Tetragonal Ti2PdFeZn2In2 from first principles

This crystal was modelled from Zr2PdNiCu2In2 (P-4m2) by replacing Cu by Zn, then replacing Zr by Ti, then replacing Ni by Fe.

The geometry is from r2SCAN (our DFT code, 500 eV cutoff) under symmetry constraints. Single-point runs followed with PBEsol+SOC (VASP). Values from PBEsol (our DFT code) follow a separate relaxation.

Computing times, on virtual CPUs of a shared AMD EPYC server
Method | k-points | One run
r2SCAN (our DFT code) | 8×8×6 | 2.7 min on 1 CPU
PBEsol (our DFT code) | 8×8×6 | 97 s on 1 CPU
PBEsol+SOC (VASP) | 8×8×6 | not given
r2SCAN+rVV10 (our DFT code) | 8×8×6 | 1.9 min on 1 CPU
One run is the wall time to compute the 8-atom cell from scratch, at fixed geometry with those k-points, plus any analysis of its bands, orbitals and charges, which differs between methods.

r2SCAN tends to overstate a metal's moments. The density of states is a broadened average over interpolated bands, and can be 20% or more from the value at the Fermi level itself. Bulk Ti2PdFeZn2In2 was computed with parallel spins. At its relaxed geometry under PBEsol, the lower of two antiparallel starts ends within 15 meV per magnetic atom, so the true order is left open. That test may not hold for r2SCAN, which finds much larger moments.

{"space_group": "P-4m2 (No. 115)", "abc_angstrom": [4.5, 4.5, 6.311], "angles": [90, 90, 90], "sites": [["Fe", "1a", 0, 0, 0], ["Zn", "1b", 0.5, 0.5, 0], ["Zn", "1d", 0, 0, 0.5], ["Ti", "2g", 0, 0.5, 0.2435], ["Pd", "1c", 0.5, 0.5, 0.5], ["In", "2g", 0.5, 0, 0.245]]}

Formation energy (eV/atom): PBEsol gives −0.231
Spin moment per atom (μB): PBEsol gives 0.11, PBEsol+SOC gives 0.12
Volume per atom (Å³): PBEsol gives 15.40
Bulk modulus (GPa): PBEsol gives 127
Density of states at E_F (states/eV per atom): PBEsol gives 0.38, PBEsol+SOC gives 0.39
Shear modulus (GPa): PBEsol gives 32

The hybrid HSE06 in our DFT code has no result, as its electronic state failed the program's own checks.

At 0 K, r2SCAN finds no imaginary vibration at the zone centre.